Orthorhombic Ca2IrCuN2 from first principles

The starting structure is a calculated one from the Open Quantum Materials Database.

Method
Structure relaxed by r2SCAN in our DFT code. Relaxed separately: PBEsol (our DFT code).

Computing times, on virtual CPUs of a shared Intel Xeon server
Method | k-points | One run
r2SCAN (our DFT code) | 10×10×5 | 88 s on 1 CPU
PBEsol (our DFT code) | 10×10×5 | 57 s on 1 CPU
MS1 (VASP) | 10×10×5 | not given
r2SCAN (our DFT code, second run) | 10×10×5 | 40 s on 1 CPU
HSE06 (our DFT code) | 8×8×4 | 1.8 min on 2 CPUs
One run is the wall time to compute the 6-atom cell from scratch, at fixed geometry with those k-points, plus any analysis of its bands, orbitals and charges, which differs between methods.

The plasma energy is the unscreened one, from the bands' slopes on the Fermi surface, which was sampled on a fine grid of its own, and not on the k-mesh. It is not the plasmon's energy, which is shifted by transitions between bands. Among metals that have been measured, Drude fits to optical data mostly come within 10% of such values for simple and noble metals. They are up to about 40% lower for transition metals and their compounds, and lower still for strongly correlated ones. The mean over directions is a root mean square. Spin-orbit coupling can matter with Ir: in tests on metals with 5d elements, it lowered the plasma energy by 5% typically and 17% at most. The product ρλ of resistivity and mean free path follows from the Fermi surface alone, which was sampled on a fine grid of its own, and not on the k-mesh. It assumes one mean free path λ for all electrons, and gives neither ρ nor λ by itself. The smaller it is, the less resistivity a thin film's or wire's surfaces add. As a guide to real films it is rough: among metals that have been measured, fits to resistivity against thickness match it for some, and are larger for most, at times tenfold. The mean over directions is a harmonic one. Spin-orbit coupling can matter with Ir: in tests on W and Pt, it raised ρλ by 10 to 25%.

Structure
The crystal is orthorhombic (Pmmm). Its primitive cell in JSON:
{"lattice_angstrom": [[3.6929, 0.0, 0.0], [0.0, 3.7062, 0.0], [0.0, 0.0, 6.9824]], "species": ["N", "N", "Ca", "Ca", "Cu", "Ir"], "fractional": [[0.5, 0.0, 0.0], [0.0, 0.5, 0.5], [0.0, 0.0, 0.2436], [0.0, 0.0, 0.7564], [0.5, 0.5, 0.0], [0.5, 0.5, 0.5]]}

Properties
Property | Method and value
Formation energy (eV/atom) | r2SCAN gives −0.702, PBEsol gives −0.632
Volume per atom (Å³) | r2SCAN gives 15.93, PBEsol gives 15.59
Drude plasma energy (mean over directions), in eV | r2SCAN gives 4.32, PBEsol gives 4.24
Resistivity times mean free path, ρλ (mean over directions), in 10⁻¹⁶ Ω m² | r2SCAN gives 24.6, PBEsol gives 20.0

It has no band gap in r2SCAN, and the states at the Fermi level are mainly N p and Cu d. It has none in HSE06 either.

Stability
At 0 K, PBEsol finds an imaginary vibration in a supercell of 192 atoms, which may only come from too few k-points.